Relaxed structures from a DFT study of Er on Si's site in Si3N4 (P31c)

They can include metastable forms and reference structures, such as a clean host or a free molecule. Learned potentials proposed many of the starting structures, and made any amorphous part.

A periodic cell (ErN48Si35, charge +3), relaxed in HSE06:
84
Lattice="3.8763 -6.7139 5.6197 -7.7525 0 5.6197 -3.8763 -6.7139 -5.6197" pbc="T T T"
N -3.854 -6.682 -4.004
N -2.688 -8.856 -2.692
N -6.309 -6.717 -2.559
N -2.658 -4.55 -2.616
N -1.725 -11.253 -1.413
Si -3.548 -8.354 -1.339
N -1.015 -6.293 -1.284
N -4.887 -9.442 -1.213
N -3.858 -6.698 -1.178
N -8.761 -6.378 -1.243
Si -2.592 -5.517 -1.198
N -5.57 -4.404 -1.18
N -1.128 -2.626 -1.245
Si -5.503 -6.134 -1.14
N -1.176 -8.477 -0.507
Si -6.165 -9.579 0.008
Si -7.955 -7.274 0.009
Si -2.271 -2.888 0.025
N -2.319 -8.566 0.062
Si -0.277 -7.014 0.087
Si -5.186 -3.272 0.056
Er -3.155 -11.023 0.215
N -6.295 -6.783 0.226
N -2.66 -4.567 0.227
N -5.428 -9.047 1.513
N -8.758 -7.016 1.528
N -1.662 -2.284 1.544
Si 0.22 -11.661 1.625
N -1.279 -10.903 1.585
Si -10.297 -7.807 1.581
Si -5.46 -7.295 1.643
N -1.014 -6.91 1.61
N -5.008 -4.092 1.566
Si -1.598 -0.545 1.648
Si -2.491 -7.74 1.728
N -3.841 -6.699 1.658
Si -3.538 -4.989 1.662
N 0.046 -4.48 2.44
N -3.824 -11.199 2.507
N -7.737 -4.478 2.488
Si -5.205 -10.181 2.807
Si -7.942 -6.163 2.776
Si -6.161 -3.83 2.817
Si 1.631 -3.836 2.759
Si -1.289 -3.453 2.77
Si -4.072 -12.915 2.863
Si -2.206 -10.537 2.912
Si -0.149 -6.131 2.861
Si -9.077 -3.461 2.88
N -6.481 -11.315 3.018
N -2.615 -8.838 3.021
N 1.412 -6.85 3.002
N -6.313 -6.725 3.018
N -2.586 -4.578 3.037
N -6.528 -2.149 3.015
N -4.936 -9.358 4.336
Si 2.302 -6.207 4.342
N -5.559 -4.427 4.345
Si -6.445 -12.316 4.43
Si -3.473 -8.371 4.45
N -0.936 -6.296 4.42
Si -5.489 -6.155 4.428
Si -7.397 -1.726 4.444
N -3.84 -6.695 4.454
Si -2.533 -5.552 4.46
N 0.033 -8.957 5.324
N -3.836 -2.239 5.285
Si -0.212 -7.307 5.65
Si -5.194 -3.277 5.592
Si -5.666 -9.872 5.737
N -6.553 -11.26 5.814
N -2.575 -8.797 5.837
N -6.342 -6.865 5.784
N 1.413 -6.654 5.838
N -6.447 -2.103 5.803
N -2.577 -4.562 5.863
N -4.995 -4.099 7.101
N -5.46 -9.067 7.169
Si -5.484 -7.326 7.235
N -1.002 -7.003 7.176
N -3.869 -6.711 7.247
Si -2.54 -7.824 7.278
Si -3.541 -5.011 7.253
N -3.837 -6.751 10.055

A periodic cell (ErN48Si35, charge +2, net moment 1 μB), relaxed in HSE06:
84
Lattice="3.8763 -6.7139 5.6197 -7.7525 0 5.6197 -3.8763 -6.7139 -5.6197" pbc="T T T"
N -3.864 -6.675 -4.007
N -2.656 -8.842 -2.651
N -6.344 -6.702 -2.568
N -2.67 -4.528 -2.62
N -1.708 -11.239 -1.437
Si -3.499 -8.297 -1.26
N -8.793 -6.364 -1.252
N -1.166 -6.43 -1.343
N -4.867 -9.416 -1.208
N -3.928 -6.651 -1.205
Si -2.647 -5.506 -1.216
N -1.137 -2.615 -1.245
Si -5.55 -6.121 -1.142
N -5.611 -4.392 -1.149
Si -0.951 -7.526 -0.077
Si -6.161 -9.577 -0.006
Si -7.987 -7.265 -0.003
Si -2.277 -2.884 0.027
N -2.412 -8.536 0.109
Si -5.2 -3.256 0.07
Er -3.047 -10.883 0.239
N -6.337 -6.77 0.228
N -2.683 -4.562 0.223
N -5.462 -9.039 1.513
N -8.779 -7.011 1.517
Si 0.218 -11.647 1.623
N -1.277 -10.883 1.642
Si -10.313 -7.807 1.598
Si -5.512 -7.291 1.645
N -1.092 -6.996 1.553
N -5.021 -4.078 1.583
N -1.666 -2.273 1.55
Si -1.614 -0.529 1.647
Si -2.607 -7.794 1.727
N -3.906 -6.679 1.69
Si -3.552 -4.985 1.665
N 0.029 -4.485 2.412
N -3.845 -11.184 2.497
N -7.74 -4.516 2.564
Si 1.61 -3.834 2.746
Si -5.212 -10.154 2.83
Si -7.994 -6.192 2.813
Si -0.188 -6.165 2.759
Si -6.181 -3.839 2.834
Si -1.285 -3.438 2.784
Si -4.1 -12.889 2.85
Si -2.239 -10.53 2.948
Si -9.068 -3.474 2.871
N -6.495 -11.287 3.019
N -6.358 -6.752 3.038
N 1.403 -6.828 2.961
N -2.591 -4.569 3.035
N -6.521 -2.151 3.033
N -2.674 -8.847 3.056
Si 2.28 -6.193 4.331
N -4.965 -9.369 4.355
N -0.957 -6.334 4.352
Si -5.497 -6.157 4.398
Si -2.528 -5.562 4.448
N -5.572 -4.44 4.364
Si -6.469 -12.264 4.455
Si -3.528 -8.396 4.486
N -3.855 -6.693 4.467
Si -7.407 -1.712 4.454
N 0.028 -8.947 5.332
N -3.845 -2.235 5.273
N -7.054 -8.145 5.474
Si -0.219 -7.283 5.621
Si -5.198 -3.273 5.595
Si -5.997 -9.628 5.697
N -6.639 -11.188 5.803
N -6.239 -7.081 5.755
N 1.407 -6.635 5.825
N -2.587 -4.562 5.848
N -6.46 -2.106 5.815
N -2.579 -8.782 5.852
N -5.005 -4.11 7.093
N -5.377 -9.097 7.189
N -1.003 -6.991 7.159
Si -2.519 -7.826 7.29
Si -5.398 -7.395 7.301
N -3.836 -6.701 7.273
Si -3.534 -4.998 7.252
N -3.852 -6.735 10.054

A periodic cell (ErN48Si35, charge +3), relaxed in DD-RSH-CAM:
84
Lattice="3.8763 -6.7139 5.6197 -7.7525 0 5.6197 -3.8763 -6.7139 -5.6197" pbc="T T T"
N -3.852 -6.686 -4.008
N -2.694 -8.858 -2.693
N -6.306 -6.708 -2.566
N -2.646 -4.557 -2.621
N -1.725 -11.265 -1.424
Si -3.555 -8.349 -1.342
N -1.015 -6.288 -1.28
N -4.893 -9.436 -1.213
N -3.86 -6.692 -1.186
N -8.757 -6.382 -1.244
Si -2.592 -5.516 -1.2
N -5.573 -4.401 -1.173
N -1.13 -2.625 -1.243
Si -5.504 -6.131 -1.144
N -1.192 -8.466 -0.497
Si -6.166 -9.581 0.013
Si -7.953 -7.274 0.013
Si -2.273 -2.889 0.028
N -2.331 -8.549 0.064
Si -0.278 -7.005 0.088
Si -5.185 -3.269 0.061
Er -3.136 -11.02 0.219
N -6.292 -6.789 0.219
N -2.671 -4.564 0.222
N -5.433 -9.048 1.518
N -8.757 -7.015 1.531
N -1.662 -2.286 1.546
Si 0.226 -11.667 1.628
N -1.271 -10.91 1.602
Si -10.295 -7.809 1.581
Si -5.462 -7.293 1.641
N -1.015 -6.908 1.609
N -5.008 -4.089 1.57
Si -1.596 -0.546 1.646
Si -2.494 -7.731 1.729
N -3.845 -6.695 1.656
Si -3.54 -4.987 1.661
N -3.821 -11.198 2.514
N -7.735 -4.476 2.501
N 0.042 -4.48 2.456
Si -5.203 -10.185 2.809
Si -7.943 -6.158 2.781
Si -6.161 -3.828 2.82
Si 1.627 -3.84 2.759
Si -1.292 -3.454 2.773
Si -4.07 -12.914 2.863
Si -2.204 -10.537 2.919
Si -0.15 -6.133 2.863
Si -9.074 -3.461 2.882
N -6.473 -11.325 3.011
N -2.622 -8.837 3.014
N 1.412 -6.847 2.991
N -6.311 -6.713 3.012
N -2.581 -4.586 3.033
N -6.537 -2.149 3.01
N -4.928 -9.37 4.341
Si 2.304 -6.215 4.331
N -5.557 -4.424 4.345
Si -6.441 -12.32 4.427
Si -3.472 -8.373 4.447
N -0.938 -6.301 4.419
Si -5.49 -6.153 4.424
Si -7.396 -1.726 4.444
N -3.843 -6.698 4.45
Si -2.535 -5.555 4.458
N 0.034 -8.955 5.34
N -3.835 -2.238 5.304
Si -5.193 -3.275 5.594
Si -5.656 -9.884 5.74
Si -0.211 -7.306 5.652
N -6.551 -11.266 5.812
N -2.568 -8.789 5.832
N -6.344 -6.869 5.778
N 1.418 -6.662 5.831
N -6.441 -2.097 5.799
N -2.592 -4.561 5.855
N -4.998 -4.098 7.102
N -5.457 -9.072 7.166
Si -5.485 -7.33 7.229
N -1.002 -7.002 7.177
N -3.871 -6.713 7.242
Si -2.54 -7.823 7.276
Si -3.545 -5.012 7.25
N -3.835 -6.753 10.05

A periodic cell (ErN48Si35, charge +2, net moment 1 μB), relaxed in DD-RSH-CAM:
84
Lattice="3.8763 -6.7139 5.6197 -7.7525 0 5.6197 -3.8763 -6.7139 -5.6197" pbc="T T T"
N -3.863 -6.678 -4.013
N -2.663 -8.847 -2.656
N -6.342 -6.693 -2.574
N -2.662 -4.533 -2.626
N -1.71 -11.251 -1.444
Si -3.502 -8.295 -1.265
N -8.792 -6.365 -1.251
N -1.168 -6.431 -1.341
N -4.872 -9.412 -1.206
N -3.928 -6.648 -1.214
Si -2.649 -5.505 -1.222
N -1.139 -2.617 -1.246
Si -5.548 -6.121 -1.145
N -5.61 -4.391 -1.144
Si -0.958 -7.509 -0.065
Si -6.161 -9.577 0.001
Si -7.985 -7.267 0
Si -2.28 -2.883 0.027
N -2.414 -8.52 0.106
Si -5.199 -3.257 0.078
Er -3.03 -10.879 0.236
N -6.335 -6.774 0.221
N -2.693 -4.559 0.213
N -5.462 -9.036 1.52
N -8.776 -7.013 1.519
N -1.666 -2.275 1.549
Si 0.223 -11.651 1.623
Si -10.31 -7.809 1.598
Si -5.512 -7.286 1.641
N -1.089 -6.996 1.562
N -5.022 -4.077 1.589
Si -1.613 -0.531 1.645
N -1.27 -10.888 1.657
Si -2.607 -7.787 1.724
N -3.907 -6.677 1.686
Si -3.553 -4.983 1.661
N 0.024 -4.486 2.425
N -3.839 -11.185 2.505
N -7.74 -4.513 2.578
Si 1.605 -3.841 2.748
Si -5.206 -10.157 2.831
Si -7.995 -6.188 2.816
Si -0.188 -6.162 2.771
Si -6.18 -3.841 2.841
Si -1.286 -3.437 2.787
Si -4.101 -12.89 2.852
Si -9.068 -3.471 2.87
N -6.483 -11.296 3.015
Si -2.236 -10.53 2.956
N -2.677 -8.849 3.045
N 1.4 -6.827 2.958
N -6.358 -6.746 3.033
N -2.586 -4.574 3.027
N -6.533 -2.155 3.028
Si 2.278 -6.201 4.325
N -4.959 -9.368 4.356
N -0.962 -6.334 4.358
Si -5.492 -6.166 4.4
Si -2.532 -5.561 4.445
N -5.567 -4.444 4.367
Si -6.469 -12.269 4.451
Si -3.519 -8.394 4.48
N -3.848 -6.697 4.456
Si -7.407 -1.713 4.453
N 0.025 -8.945 5.348
N -3.844 -2.236 5.295
N -7.055 -8.143 5.468
Si -0.221 -7.281 5.626
Si -5.196 -3.276 5.597
Si -5.986 -9.635 5.691
N -6.639 -11.189 5.798
N -2.575 -8.781 5.848
N -6.237 -7.065 5.758
N 1.408 -6.645 5.822
N -2.598 -4.559 5.844
N -6.453 -2.102 5.811
N -5.006 -4.108 7.096
N -5.394 -9.094 7.186
N -1.008 -6.991 7.162
Si -2.525 -7.827 7.287
Si -5.408 -7.388 7.292
N -3.839 -6.701 7.27
Si -3.535 -4.999 7.252
N -3.854 -6.737 10.053

A periodic cell (ErN48Si35, charge +1), relaxed in DD-RSH-CAM:
84
Lattice="3.8763 -6.7139 5.6197 -7.7525 0 5.6197 -3.8763 -6.7139 -5.6197" pbc="T T T"
N -3.857 -6.678 -4.011
N -2.666 -8.846 -2.653
N -6.343 -6.693 -2.572
N -2.655 -4.537 -2.622
N -1.705 -11.257 -1.448
Si -3.486 -8.288 -1.25
N -1.17 -6.438 -1.319
N -1.142 -2.614 -1.25
N -4.87 -9.403 -1.204
N -3.926 -6.645 -1.213
N -8.792 -6.365 -1.247
Si -2.631 -5.512 -1.215
Si -5.544 -6.119 -1.145
N -5.611 -4.389 -1.141
Si -6.161 -9.577 0.002
Si -0.885 -7.541 -0.038
Si -7.985 -7.266 0.005
Si -2.279 -2.88 0.026
N -2.409 -8.522 0.116
Si -5.199 -3.254 0.082
Er -3.016 -10.865 0.238
N -6.333 -6.78 0.216
N -2.696 -4.551 0.215
N -5.463 -9.039 1.518
N -8.772 -7.014 1.527
N -1.661 -2.272 1.55
Si 0.234 -11.645 1.619
Si -10.305 -7.81 1.6
Si -5.511 -7.285 1.642
N -1.111 -6.959 1.575
N -5.021 -4.078 1.59
Si -1.608 -0.527 1.647
N -1.27 -10.904 1.67
Si -2.599 -7.776 1.72
N -3.909 -6.675 1.678
Si -3.551 -4.985 1.664
N 0.028 -4.478 2.431
N -3.839 -11.187 2.497
N -7.744 -4.518 2.584
Si -5.203 -10.152 2.84
Si -7.993 -6.197 2.843
Si -0.186 -6.16 2.769
Si -6.181 -3.857 2.849
Si 1.609 -3.839 2.751
Si -9.07 -3.463 2.847
Si -1.281 -3.433 2.791
Si -4.104 -12.887 2.854
N -6.477 -11.302 3.01
Si -2.237 -10.527 2.959
N -2.669 -8.847 3.042
N 1.394 -6.832 2.968
N -6.345 -6.722 3.017
N -2.585 -4.564 3.03
N -6.531 -2.162 3.03
Si 2.276 -6.208 4.321
N -4.932 -9.387 4.36
N -3.826 -6.7 4.44
N -0.952 -6.322 4.367
Si -5.491 -6.205 4.419
Si -2.529 -5.563 4.442
N -5.558 -4.458 4.37
Si -6.471 -12.258 4.461
Si -3.521 -8.401 4.479
Si -7.408 -1.715 4.45
N -3.845 -2.236 5.292
N 0.025 -8.941 5.355
N -7.114 -8.221 5.386
Si -0.223 -7.276 5.632
Si -5.196 -3.284 5.593
Si -6.062 -9.568 5.655
N -6.25 -7.06 5.737
N -6.644 -11.177 5.794
N -2.569 -8.776 5.85
N 1.41 -6.644 5.828
N -2.603 -4.559 5.842
N -6.452 -2.104 5.81
N -5.003 -4.1 7.1
N -5.398 -9.091 7.171
N -1.016 -6.991 7.169
Si -2.545 -7.826 7.289
Si -5.462 -7.383 7.255
N -3.863 -6.704 7.267
Si -3.54 -5.008 7.252
N -3.851 -6.738 10.053

A periodic cell (ErN48Si35, net moment 1 μB), relaxed in DD-RSH-CAM:
84
Lattice="3.8763 -6.7139 5.6197 -7.7525 0 5.6197 -3.8763 -6.7139 -5.6197" pbc="T T T"
N -3.859 -6.705 -4
N -2.684 -8.849 -2.632
N -6.334 -6.699 -2.568
N -2.625 -4.569 -2.615
N -1.705 -11.276 -1.441
N -1.042 -6.362 -1.279
N -1.145 -2.62 -1.273
N -4.934 -9.394 -1.235
Si -3.499 -8.321 -1.193
N -3.884 -6.646 -1.215
N -8.776 -6.381 -1.246
Si -2.565 -5.539 -1.19
Si -5.507 -6.119 -1.148
N -5.611 -4.388 -1.144
Si -6.171 -9.57 0.004
Si -7.963 -7.255 0.018
Si -0.258 -7.231 -0.001
Si -2.279 -2.886 0.013
Si -5.207 -3.252 0.072
N -2.67 -8.698 0.199
N -6.306 -6.772 0.221
N -2.675 -4.556 0.222
Er -3.033 -10.884 0.25
N -5.526 -9.033 1.542
N -8.762 -7.014 1.54
N -1.028 -7 1.536
N -1.67 -2.288 1.539
Si 0.244 -11.684 1.638
Si -10.301 -7.822 1.625
Si -2.548 -7.83 1.621
N -5.005 -4.067 1.579
N -1.256 -10.941 1.688
Si -5.477 -7.279 1.655
N -3.865 -6.683 1.684
Si -3.543 -4.999 1.66
Si -1.606 -0.546 1.651
N -3.845 -11.174 2.52
N -7.736 -4.47 2.518
N 0.026 -4.482 2.458
Si -5.226 -10.144 2.847
Si -7.968 -6.152 2.82
Si -0.19 -6.167 2.789
Si -6.172 -3.824 2.822
Si 1.613 -3.829 2.776
Si -9.09 -3.438 2.801
Si -1.295 -3.437 2.796
Si -4.093 -12.882 2.859
N -6.473 -11.329 3.022
Si -2.23 -10.51 2.954
N -2.646 -8.826 3.049
N 1.388 -6.84 2.989
N -6.314 -6.664 3.021
N -2.585 -4.584 3.028
N -6.538 -2.139 3.019
Si 2.278 -6.218 4.328
N -5.54 -4.387 4.341
N -4.977 -9.355 4.363
N -0.966 -6.332 4.378
Si -5.495 -6.12 4.448
Si -2.542 -5.566 4.449
Si -7.413 -1.72 4.449
Si -6.46 -12.294 4.471
Si -3.536 -8.392 4.465
N -3.855 -6.691 4.469
N -7.555 -8.784 5.112
N 0.021 -8.948 5.344
N -3.85 -2.219 5.298
Si -6.159 -9.622 5.622
Si -0.22 -7.285 5.635
Si -5.196 -3.258 5.603
N -6.582 -11.273 5.837
N -2.581 -8.772 5.847
N -6.33 -6.715 5.821
N 1.417 -6.68 5.829
N -2.616 -4.556 5.846
N -6.462 -2.099 5.818
N -5.508 -9.046 7.125
N -4.999 -4.071 7.113
Si -5.505 -7.321 7.219
N -1.014 -6.987 7.169
Si -2.556 -7.809 7.28
N -3.878 -6.697 7.263
Si -3.55 -4.998 7.262
N -3.853 -6.753 10.053

A periodic cell (ErN48Si35, charge -1), relaxed in DD-RSH-CAM:
84
Lattice="3.8763 -6.7139 5.6197 -7.7525 0 5.6197 -3.8763 -6.7139 -5.6197" pbc="T T T"
N -3.844 -6.765 -3.973
N -2.684 -8.915 -2.584
N -6.346 -6.692 -2.576
N -2.537 -4.621 -2.586
N -5.06 -9.33 -1.305
N -1.017 -6.365 -1.253
N -1.148 -2.635 -1.265
Si -3.62 -8.367 -1.184
N -3.901 -6.648 -1.216
N -8.798 -6.379 -1.247
Si -5.529 -6.103 -1.151
Si -2.549 -5.575 -1.148
N -5.671 -4.381 -1.141
Er -1.319 -10.108 -0.09
Si -6.177 -9.584 0.001
Si -7.977 -7.252 0.014
Si -0.161 -7.185 0.01
Si -2.309 -2.877 0.01
Si -5.235 -3.242 0.05
N -2.857 -8.671 0.249
N -6.333 -6.745 0.231
N -2.693 -4.556 0.228
N -1.063 -7.018 1.509
N -1.686 -2.308 1.536
N -5.591 -9.02 1.553
Si -2.615 -7.795 1.637
N -8.771 -7.028 1.557
N -5.021 -4.048 1.563
Si -1.624 -0.564 1.647
Si 0.326 -11.773 1.732
Si -10.29 -7.878 1.658
Si -5.518 -7.281 1.665
N -3.918 -6.656 1.703
Si -3.575 -4.986 1.662
N -1.128 -10.992 1.857
N -0.051 -4.529 2.425
N -3.873 -11.182 2.518
N -7.722 -4.478 2.5
Si 1.524 -3.903 2.672
Si -4.103 -12.856 2.835
Si -5.216 -10.155 2.817
Si -7.974 -6.152 2.836
Si -0.244 -6.22 2.8
Si -6.171 -3.814 2.809
Si -1.351 -3.455 2.796
Si -9.057 -3.439 2.808
Si -2.313 -10.539 2.918
N -6.499 -11.316 3.021
N -2.662 -8.829 3.034
N 1.31 -6.954 3
N -6.329 -6.668 3.05
N -2.63 -4.596 3.037
N -6.549 -2.136 3.025
N 2.213 -4.717 3.939
Si 2.216 -6.318 4.324
N -5.532 -4.375 4.313
N -4.96 -9.377 4.352
N -1.032 -6.402 4.354
Si -6.483 -12.305 4.453
Si -3.539 -8.401 4.455
N -3.871 -6.703 4.478
Si -5.491 -6.101 4.464
Si -2.558 -5.578 4.461
Si -7.421 -1.731 4.463
N -7.506 -8.732 5.185
N -0.004 -8.944 5.335
N -3.859 -2.207 5.286
Si -6.133 -9.574 5.605
Si -0.226 -7.26 5.635
Si -5.188 -3.249 5.569
N -6.676 -11.254 5.826
N 1.433 -6.758 5.815
N -2.673 -4.556 5.838
N -6.473 -2.122 5.831
N -2.609 -8.77 5.853
N -6.297 -6.573 5.898
N -5.475 -9.052 7.122
N -5.027 -4.063 7.063
Si -5.511 -7.316 7.238
N -1.028 -6.995 7.171
Si -2.564 -7.804 7.282
N -3.89 -6.694 7.292
Si -3.584 -4.99 7.265
N -3.873 -6.775 10.071

A periodic cell (ErN48Si35, net moment 1 μB), relaxed in DD-RSH-CAM:
84
Lattice="3.8763 -6.7139 5.6197 -7.7525 0 5.6197 -3.8763 -6.7139 -5.6197" pbc="T T T"
N -3.85 -6.756 -3.976
N -2.668 -8.912 -2.579
N -6.348 -6.693 -2.58
N -2.566 -4.612 -2.592
N -5.055 -9.34 -1.295
N -1.047 -6.353 -1.259
N -1.15 -2.634 -1.252
Si -3.614 -8.378 -1.179
N -3.912 -6.663 -1.216
N -8.804 -6.38 -1.249
Si -5.538 -6.109 -1.156
Si -2.591 -5.563 -1.155
N -5.658 -4.385 -1.176
Er -1.195 -10.026 -0.145
Si -6.18 -9.592 0.003
Si -7.986 -7.26 0.013
Si -0.253 -7.092 0.048
Si -5.236 -3.258 0.039
Si -2.314 -2.878 0.02
N -2.784 -8.662 0.228
N -6.343 -6.751 0.224
N -2.702 -4.561 0.23
N -5.581 -9.024 1.547
N -1.084 -6.992 1.54
N -1.69 -2.312 1.544
Si -2.628 -7.802 1.639
Si -5.524 -7.288 1.649
N -8.782 -7.027 1.555
N -5.033 -4.061 1.559
Si 0.306 -11.763 1.719
Si -10.3 -7.875 1.658
N -3.925 -6.665 1.699
Si -3.584 -4.991 1.664
Si -1.628 -0.571 1.651
N -1.146 -10.962 1.774
N -0.061 -4.527 2.431
N -3.877 -11.193 2.51
N -7.731 -4.485 2.514
Si 1.509 -3.906 2.693
Si -4.104 -12.865 2.832
Si -5.211 -10.164 2.805
Si -7.981 -6.157 2.826
Si -0.252 -6.205 2.833
Si -6.177 -3.819 2.808
Si -9.059 -3.453 2.842
Si -1.367 -3.456 2.804
Si -2.312 -10.546 2.881
N -6.518 -11.3 3.026
N -2.658 -8.835 3.023
N 1.317 -6.92 3.006
N -6.341 -6.685 3.038
N -2.642 -4.603 3.043
N -6.556 -2.144 3.033
N 2.167 -4.683 4.006
N -4.925 -9.399 4.348
N -5.551 -4.398 4.321
Si -6.482 -12.306 4.444
Si -3.513 -8.409 4.449
N -1.038 -6.406 4.37
Si 2.21 -6.295 4.359
Si -5.478 -6.118 4.415
N -3.872 -6.715 4.476
Si -2.562 -5.581 4.469
Si -7.423 -1.727 4.472
N -7.335 -8.582 5.217
N -0.009 -8.952 5.34
N -3.87 -2.222 5.308
Si -6.019 -9.599 5.637
Si -0.232 -7.271 5.647
Si -5.199 -3.266 5.58
N -6.674 -11.22 5.811
N 1.427 -6.78 5.822
N -2.683 -4.563 5.844
N -6.477 -2.128 5.838
N -2.606 -8.781 5.854
N -6.314 -6.655 5.867
N -5.06 -4.111 7.068
N -5.441 -9.06 7.153
N -1.036 -7.006 7.178
Si -2.563 -7.819 7.286
Si -5.496 -7.338 7.282
N -3.892 -6.704 7.293
Si -3.588 -5 7.264
N -3.879 -6.764 10.075
